Relaxed structures: Ga3PAs2

A uniaxial stress strained Ga3PAs2 along [001]. Positive strain is tensile. Indices refer to the conventional cell of the ordered crystal (Cm). On the hexagonal axes of the simpler crystal in which P and As aren't told apart, [001] is of the type <10-11>. The atoms and the rest of the lattice relaxed, so that the only stress is the imposed one.

Ga3PAs2 (Cm), relaxed in PBE (VASP):
{"group": "Cm", "cell": {"a": 14.868, "b": 3.994, "c": 9.545, "beta": 105.87}, "sites": [["As", "2a", 0.1521, 0.5, 0.6808], ["As", "2a", 0.2645, 0, 0.4004], ["As", "2a", 0.3194, 0, 0.0151], ["As", "2a", 0.4328, 0.5, 0.7356], ["Ga", "2a", 0.0546, 0, 0.602], ["Ga", "2a", 0.1082, 0, 0.2187], ["Ga", "2a", 0.218, 0.5, 0.9502], ["Ga", "2a", 0.2779, 0.5, 0.5567], ["Ga", "2a", 0.3938, 0, 0.2804], ["Ga", "2a", 0.4476, 0, 0.8919], ["P", "2a", 0.0956, 0.5, 0.0719], ["P", "2a", 0.4873, 0.5, 0.3442]]}

Ga3PAs2 (Cm), -2.4% uniaxial strain along [001], relaxed in PBE (VASP):
{"group": "Cm", "cell": {"a": 14.964, "b": 4.013, "c": 9.316, "beta": 105.49}, "sites": [["As", "2a", 0.1511, 0.5, 0.6788], ["As", "2a", 0.2647, 0, 0.4008], ["As", "2a", 0.3184, 0, 0.0128], ["As", "2a", 0.4328, 0.5, 0.7362], ["Ga", "2a", 0.0549, 0, 0.6026], ["Ga", "2a", 0.1087, 0, 0.2197], ["Ga", "2a", 0.2184, 0.5, 0.9507], ["Ga", "2a", 0.2784, 0.5, 0.5577], ["Ga", "2a", 0.3941, 0, 0.2807], ["Ga", "2a", 0.4483, 0, 0.893], ["P", "2a", 0.096, 0.5, 0.0728], ["P", "2a", 0.4862, 0.5, 0.3422]]}

Ga3PAs2 (Cm), -1.2% uniaxial strain along [001], relaxed in PBE (VASP):
{"group": "Cm", "cell": {"a": 14.915, "b": 4.003, "c": 9.43, "beta": 105.67}, "sites": [["As", "2a", 0.1516, 0.5, 0.6799], ["As", "2a", 0.2646, 0, 0.4006], ["As", "2a", 0.3189, 0, 0.014], ["As", "2a", 0.4328, 0.5, 0.7358], ["Ga", "2a", 0.0547, 0, 0.6022], ["Ga", "2a", 0.1085, 0, 0.2192], ["Ga", "2a", 0.2182, 0.5, 0.9505], ["Ga", "2a", 0.2781, 0.5, 0.5572], ["Ga", "2a", 0.394, 0, 0.2805], ["Ga", "2a", 0.448, 0, 0.8924], ["P", "2a", 0.0958, 0.5, 0.0723], ["P", "2a", 0.4868, 0.5, 0.3432]]}

Ga3PAs2 (Cm), +1.2% uniaxial strain along [001], relaxed in PBE (VASP):
{"group": "Cm", "cell": {"a": 14.823, "b": 3.986, "c": 9.659, "beta": 106.08}, "sites": [["As", "2a", 0.1526, 0.5, 0.6816], ["As", "2a", 0.2645, 0, 0.4002], ["As", "2a", 0.3199, 0, 0.0161], ["As", "2a", 0.4328, 0.5, 0.7355], ["Ga", "2a", 0.0544, 0, 0.6018], ["Ga", "2a", 0.108, 0, 0.2183], ["Ga", "2a", 0.2178, 0.5, 0.9499], ["Ga", "2a", 0.2776, 0.5, 0.5562], ["Ga", "2a", 0.3937, 0, 0.2803], ["Ga", "2a", 0.4472, 0, 0.8915], ["P", "2a", 0.0955, 0.5, 0.0716], ["P", "2a", 0.4878, 0.5, 0.345]]}

Ga3PAs2 (Cm), +2.4% uniaxial strain along [001], relaxed in PBE (VASP):
{"group": "Cm", "cell": {"a": 14.782, "b": 3.979, "c": 9.774, "beta": 106.31}, "sites": [["As", "2a", 0.153, 0.5, 0.6822], ["As", "2a", 0.2645, 0, 0.4003], ["As", "2a", 0.3202, 0, 0.0169], ["As", "2a", 0.4329, 0.5, 0.7355], ["Ga", "2a", 0.0542, 0, 0.6014], ["Ga", "2a", 0.1078, 0, 0.2179], ["Ga", "2a", 0.2176, 0.5, 0.9496], ["Ga", "2a", 0.2774, 0.5, 0.5559], ["Ga", "2a", 0.3935, 0, 0.2801], ["Ga", "2a", 0.4469, 0, 0.8912], ["P", "2a", 0.0955, 0.5, 0.0715], ["P", "2a", 0.4883, 0.5, 0.3456]]}

Ga3PAs2 (Cm), +2.4% uniaxial strain along [001], other dimensions held, relaxed in PBE (VASP):
{"group": "Cm", "cell": {"a": 14.895, "b": 3.994, "c": 9.774, "beta": 106.23}, "sites": [["As", "2a", 0.1529, 0.5, 0.6819], ["As", "2a", 0.2644, 0, 0.4001], ["As", "2a", 0.3202, 0, 0.0167], ["As", "2a", 0.4328, 0.5, 0.7353], ["Ga", "2a", 0.0543, 0, 0.6018], ["Ga", "2a", 0.1079, 0, 0.2181], ["Ga", "2a", 0.2178, 0.5, 0.9497], ["Ga", "2a", 0.2775, 0.5, 0.5561], ["Ga", "2a", 0.3936, 0, 0.2803], ["Ga", "2a", 0.4471, 0, 0.8914], ["P", "2a", 0.0955, 0.5, 0.0713], ["P", "2a", 0.4881, 0.5, 0.3455]]}
